Relaxed structures: TiO2

In TiO2, one O atom in 20 was replaced by H, Ge or Br. All runs used one cell of 30 atoms, in which the atoms and the lattice relaxed.

H substituting for O in TiO2 (I41/amd), 1 in 20, relaxed in r2SCAN:
30
Lattice="-1.9006 5.6833 -4.7567 5.6965 1.8926 -4.7567 -5.6965 -1.8926 -4.7567" pbc="T T T"
Ti -0.002 5.683 -11.902
O 0.01 1.903 -9.916
O -0.002 5.683 -9.918
Ti -1.9 1.895 -9.602
Ti 1.893 5.665 -9.523
O -1.906 3.735 -9.053
O -5.698 3.79 -9.136
O 1.898 3.797 -9.11
O -5.731 1.904 -7.536
H -1.9 1.895 -7.528
O 1.932 1.885 -7.536
O 1.872 5.672 -7.512
Ti -1.892 -0.097 -7.126
Ti 1.869 3.744 -7.132
Ti -1.907 3.886 -7.126
O -3.775 0.079 -6.753
O -0.024 3.71 -6.753
O -0.01 0.046 -6.743
O -3.789 3.744 -6.743
O 3.797 3.787 -6.741
O 1.888 3.779 -5.159
O -1.888 0 -5.147
O -1.911 3.789 -5.147
Ti -3.785 0.002 -4.764
Ti 0.005 0.017 -4.766
Ti -0.014 3.788 -4.764
O -0.001 1.885 -4.353
O 3.804 1.947 -4.297
O 0.025 0.01 -2.755
Ti 0.029 1.939 -2.375

H substituting for O in TiO2 (I41/amd), 1 in 20, relaxed in PBEsol:
30
Lattice="-1.897 5.6714 -4.7334 5.6848 1.8884 -4.7334 -5.6848 -1.8884 -4.7334" pbc="T T T"
Ti -0.002 5.671 -11.845
O 0.009 1.898 -9.861
O -0.002 5.671 -9.864
Ti -1.896 1.891 -9.556
Ti 1.887 5.657 -9.475
O -5.687 3.782 -9.096
O 1.892 3.79 -9.068
O -1.903 3.729 -9.013
O -5.721 1.901 -7.495
H -1.896 1.891 -7.496
O 1.93 1.88 -7.495
O 1.867 5.659 -7.47
Ti -1.888 -0.097 -7.088
Ti 1.866 3.735 -7.098
Ti -1.903 3.879 -7.088
O -0.009 0.049 -6.714
O -3.767 0.085 -6.724
O -3.782 3.733 -6.714
O -0.024 3.697 -6.724
O 3.789 3.779 -6.716
O -1.884 0.006 -5.117
O -1.908 3.775 -5.117
O 1.885 3.772 -5.128
Ti -3.779 0.003 -4.742
Ti 0.006 0.013 -4.742
Ti -0.012 3.779 -4.742
O 0.001 1.881 -4.335
O 3.796 1.941 -4.28
O 0.026 0.011 -2.736
Ti 0.027 1.935 -2.364

Ge substituting for O in TiO2 (I41/amd), 1 in 20, relaxed in r2SCAN:
30
Lattice="-1.8478 6.0164 -4.8337 5.6107 2.0201 -4.8337 -5.6107 -2.0201 -4.8337" pbc="T T T"
Ti 0.02 6.021 -12.131
O -1.875 5.923 -11.706
O -0.035 1.896 -10.099
O 0.02 6.021 -10.105
Ti -1.861 2.003 -9.661
Ti -1.818 5.726 -9.682
Ti 1.858 6.315 -9.682
O 1.935 3.788 -9.305
O -1.719 3.981 -9.27
O -5.591 4.001 -9.176
O 1.868 5.851 -7.853
O -5.509 2.04 -7.625
O 1.786 1.965 -7.625
Ti 1.919 3.873 -7.434
Ti -1.921 -0.421 -7.111
Ti -1.802 4.426 -7.111
Ge -1.861 2.003 -6.998
O 3.749 4.023 -6.989
O -3.695 4.098 -6.872
O -3.762 -0.026 -6.848
O 0.039 4.031 -6.848
O 1.923 4.129 -5.265
O -1.895 -0.385 -5.203
O -1.828 4.39 -5.203
Ti -3.813 -0.075 -4.801
Ti 0.09 4.08 -4.801
O -0.047 2.238 -4.472
O 3.607 2.044 -4.437
O 0.02 0.174 -3.02
Ti -0.031 2.152 -2.6

Ge substituting for O in TiO2 (I41/amd), 1 in 20, relaxed in PBEsol:
30
Lattice="-1.8262 6.0155 -4.7643 5.6004 2.0368 -4.7643 -5.6004 -2.0368 -4.7643" pbc="T T T"
Ti 0.037 6.025 -11.957
O 0.037 6.025 -9.958
O -0.023 1.903 -9.921
Ti -1.813 5.74 -9.553
Ti 1.886 6.31 -9.553
Ti -1.851 1.999 -9.494
O 1.981 3.795 -9.189
O -1.71 3.977 -9.157
O -5.564 3.988 -9.066
O 1.891 5.857 -7.732
O -5.537 2.027 -7.5
O 1.836 1.971 -7.5
Ti 1.93 3.872 -7.316
Ti -1.923 -0.406 -7.072
Ti -1.778 4.404 -7.072
O -3.757 -0.01 -6.773
O -0.047 -0.011 -6.801
Ge -1.851 1.999 -6.766
O -3.654 4.008 -6.801
O 0.056 4.008 -6.773
O 3.75 4.036 -6.832
O 1.923 4.131 -5.156
O -1.894 -0.405 -5.138
O -1.807 4.402 -5.138
Ti -3.783 -0.093 -4.73
Ti 0.082 4.09 -4.73
O 3.609 2.058 -4.393
O -0.082 2.239 -4.425
O 0.008 0.178 -2.968
Ti -0.031 2.162 -2.552

Ge substituting for O in TiO2 (I41/amd), 1 in 20, relaxed in HSE06:
30
Lattice="-1.868 5.9714 -4.8873 5.5849 1.9782 -4.8873 -5.5849 -1.9782 -4.8873" pbc="T T T"
Ti -0.006 5.968 -12.265
O -1.871 5.797 -11.792
O -0.049 1.885 -10.271
O -0.006 5.968 -10.223
Ti -1.864 1.993 -9.801
Ti -1.814 5.668 -9.769
Ti 1.803 6.267 -9.769
O 1.883 3.744 -9.39
O -1.737 3.954 -9.353
O -5.591 3.989 -9.257
O 1.807 5.796 -7.945
O 1.717 1.937 -7.734
O -5.446 2.049 -7.734
Ti 1.89 3.831 -7.525
Ge -1.864 1.993 -7.225
O 3.721 3.971 -7.156
Ti -1.898 -0.441 -7.102
Ti -1.83 4.427 -7.102
O -3.732 -0.014 -6.893
O 0.004 4 -6.893
O -3.725 4.16 -6.905
O 1.906 4.079 -5.384
O -1.881 -0.337 -5.246
O -1.848 4.323 -5.246
Ti -3.826 -0.046 -4.864
Ti 0.098 4.032 -4.864
O 3.593 2.01 -4.465
O -0.026 2.22 -4.503
O 0.049 0.168 -3.058
Ti -0.033 2.133 -2.638

Br substituting for O in TiO2 (I41/amd), 1 in 20, relaxed in r2SCAN:
30
Lattice="-1.8781 5.9628 -4.7606 5.666 1.9981 -4.7606 -5.666 -1.9981 -4.7606" pbc="T T T"
Ti 0.009 5.966 -11.973
O -1.863 5.741 -11.509
O -0.015 2.001 -9.938
O 0.009 5.966 -9.9
Ti -1.884 1.986 -9.623
Ti -1.869 5.898 -9.579
Ti 1.888 6.034 -9.579
O 1.935 3.898 -9.172
O -5.657 3.968 -9.091
O -1.848 4.013 -9.032
O 1.952 5.8 -7.607
O -5.528 1.999 -7.534
O 1.759 1.973 -7.534
Ti 1.865 3.856 -7.249
Ti -1.917 -0.448 -7.1
Br -1.884 1.986 -7.066
Ti -1.852 4.419 -7.1
O -3.801 -0.211 -6.754
O 3.782 3.984 -6.771
O 0.032 4.182 -6.754
O -3.784 4.193 -6.748
O 1.912 3.968 -5.177
O -1.903 -0.184 -5.144
O -1.866 4.155 -5.144
Ti -3.81 -0.025 -4.756
Ti 0.041 3.996 -4.756
O -0.038 2.071 -4.412
O 3.745 1.956 -4.272
O -0.055 0.169 -2.847
Ti 0.032 2.113 -2.489

Br substituting for O in TiO2 (I41/amd), 1 in 20, relaxed in PBEsol:
30
Lattice="-1.8762 5.9389 -4.7295 5.6557 1.9887 -4.7295 -5.6557 -1.9887 -4.7295" pbc="T T T"
Ti 0.008 5.942 -11.896
O -1.861 5.727 -11.44
O -0.015 2.001 -9.869
O 0.008 5.942 -9.834
Ti -1.882 1.978 -9.549
Ti -1.87 5.915 -9.517
Ti 1.887 5.968 -9.517
O 1.932 3.897 -9.125
O -5.648 3.953 -9.049
O -1.853 3.994 -8.971
O -5.525 1.993 -7.484
O 1.762 1.962 -7.484
O 1.948 5.768 -7.543
Ti 1.863 3.837 -7.188
Ti -1.909 -0.441 -7.069
Ti -1.854 4.396 -7.069
Br -1.882 1.978 -7.004
O -3.793 -0.202 -6.715
O 3.774 3.966 -6.728
O -3.778 4.167 -6.71
O 0.03 4.158 -6.715
O -1.897 -0.167 -5.104
O 1.907 3.944 -5.14
O -1.866 4.122 -5.104
Ti -3.793 -0.025 -4.729
Ti 0.03 3.98 -4.729
O -0.039 2.048 -4.396
O 3.745 1.95 -4.242
O -0.056 0.177 -2.814
Ti 0.029 2.107 -2.458
